Relaxed structures: Fe5Co4Ni

Films of Fe5Co4Ni were cut with (110) or (101) faces. Each has the bulk's composition, and bare surfaces. Indices refer to the conventional cell of the ordered crystal (P4/m). On the cubic axes of the simpler crystal in which Co and Ni aren't told apart, (110) is of the type {310} and (101) is of the type {521}. The in-plane lattice was held at the bulk's, and all atoms relaxed.

Fe5Co4Ni (P4/m), spin-polarized, relaxed in r2SCAN:
{"group": "P4/m", "cell": {"a": 6.319, "c": 2.87}, "sites": [["Co", "4k", 0.1022, 0.3006, 0.5], ["Fe", "1a", 0, 0, 0], ["Fe", "4j", 0.1973, 0.6007, 0], ["Ni", "1d", 0.5, 0.5, 0.5]]}

The (110) surface of Fe5Co4Ni (P4/m), 8.8 Å film, spin-polarized, relaxed in r2SCAN:
20
Lattice="2.87 0 0 0 8.9347 0 0 0 20.9568" pbc="T T F"
Fe 0 8.083 6.536
Co 1.435 3.6 6.574
Fe 0 1.856 7.259
Co 1.435 6.351 7.398
Fe 0 4.494 8.197
Ni 1.435 0.033 8.258
Co 1.435 2.655 9.124
Fe 0 7.13 9.147
Co 1.435 5.346 10.047
Fe 0 0.913 10.067
Fe 0 3.555 10.889
Co 1.435 8.056 10.91
Co 1.435 1.812 11.833
Fe 0 6.272 11.81
Ni 1.435 4.434 12.699
Fe 0 8.908 12.76
Co 1.435 7.051 13.559
Fe 0 2.611 13.698
Co 1.435 0.867 14.383
Fe 0 5.319 14.421

The (110) surface of Fe5Co4Ni (P4/m), 8.8 Å film, spin-polarized, relaxed in PBEsol:
20
Lattice="2.8321 0 0 0 8.8101 0 0 0 20.9568" pbc="T T F"
Co 1.416 3.541 6.633
Fe 0 8.034 6.587
Fe 0 1.761 7.277
Co 1.416 6.269 7.427
Fe 0 4.437 8.223
Ni 1.416 0.048 8.339
Co 1.416 2.61 9.116
Fe 0 7.037 9.154
Co 1.416 5.269 10.04
Fe 0 0.911 10.099
Fe 0 3.494 10.857
Co 1.416 7.946 10.916
Co 1.416 1.795 11.841
Fe 0 6.178 11.802
Ni 1.416 4.357 12.618
Fe 0 8.778 12.733
Co 1.416 6.947 13.53
Fe 0 2.644 13.68
Co 1.416 0.864 14.324
Fe 0 5.182 14.37

The (101) surface of Fe5Co4Ni (P4/m), 10.3 Å film, spin-polarized, relaxed in r2SCAN:
40
Lattice="6.3178 0 0 0 6.9391 0 0 0 22.7959" pbc="T T F"
Co 4.443 0.005 6.593
Fe 1.281 3.542 6.594
Fe 3.817 4.659 7.011
Co 0.63 1.158 7.067
Fe 6.313 5.758 7.447
Ni 3.123 2.318 7.561
Fe 2.483 6.842 7.889
Co 5.675 3.454 8.022
Fe 5.071 1.112 8.485
Co 1.901 4.581 8.564
Fe 1.234 2.249 9.037
Co 4.409 5.744 9.073
Fe 3.805 3.431 9.577
Co 0.65 6.878 9.585
Ni 3.157 1.105 10.044
Fe 6.313 4.564 10.097
Co 5.675 2.236 10.614
Fe 2.53 5.72 10.627
Co 1.899 3.385 11.122
Fe 5.062 6.865 11.134
Fe 1.256 1.069 11.661
Co 4.418 4.549 11.674
Fe 3.788 2.213 12.169
Co 0.643 5.698 12.182
Fe 0.005 3.37 12.699
Ni 3.161 6.829 12.752
Co 5.668 1.056 13.211
Fe 2.513 4.502 13.219
Co 1.909 2.19 13.723
Fe 5.084 5.685 13.759
Co 4.417 3.353 14.231
Fe 1.247 6.822 14.311
Co 0.642 4.48 14.774
Fe 3.835 1.092 14.907
Ni 3.195 5.616 15.234
Fe 0.005 2.175 15.349
Co 5.687 6.776 15.729
Fe 2.501 3.275 15.785
Co 1.875 0.989 16.203
Fe 5.037 4.392 16.202

The (101) surface of Fe5Co4Ni (P4/m), 10.3 Å film, spin-polarized, relaxed in PBEsol:
40
Lattice="6.2297 0 0 0 6.8432 0 0 0 22.7959" pbc="T T F"
Co 4.39 0.018 6.677
Fe 1.255 3.549 6.652
Co 0.642 1.183 7.125
Fe 3.76 4.595 7.055
Fe 0.008 5.678 7.489
Ni 3.106 2.267 7.571
Fe 2.436 6.748 7.906
Co 5.583 3.415 8.051
Fe 5.022 1.11 8.539
Co 1.88 4.535 8.617
Fe 1.229 2.242 9.061
Co 4.347 5.678 9.085
Fe 3.749 3.382 9.599
Co 0.647 6.781 9.595
Ni 3.104 1.068 9.982
Fe 6.214 4.508 10.111
Co 5.605 2.204 10.627
Fe 2.51 5.662 10.67
Co 1.872 3.344 11.128
Fe 4.969 6.774 11.145
Fe 1.26 1.05 11.651
Co 4.358 4.48 11.668
Fe 3.72 2.162 12.126
Co 0.625 5.62 12.169
Fe 0.015 3.316 12.685
Ni 3.126 6.756 12.813
Co 5.582 1.043 13.201
Fe 2.481 4.443 13.197
Co 1.883 2.146 13.711
Fe 5.001 5.582 13.735
Co 4.35 3.289 14.179
Fe 1.208 6.714 14.257
Co 0.647 4.409 14.745
Fe 3.793 1.076 14.89
Ni 3.124 5.557 15.225
Fe 6.222 2.146 15.307
Fe 2.47 3.229 15.741
Co 5.587 6.641 15.671
Co 1.84 0.963 16.119
Fe 4.975 4.275 16.144
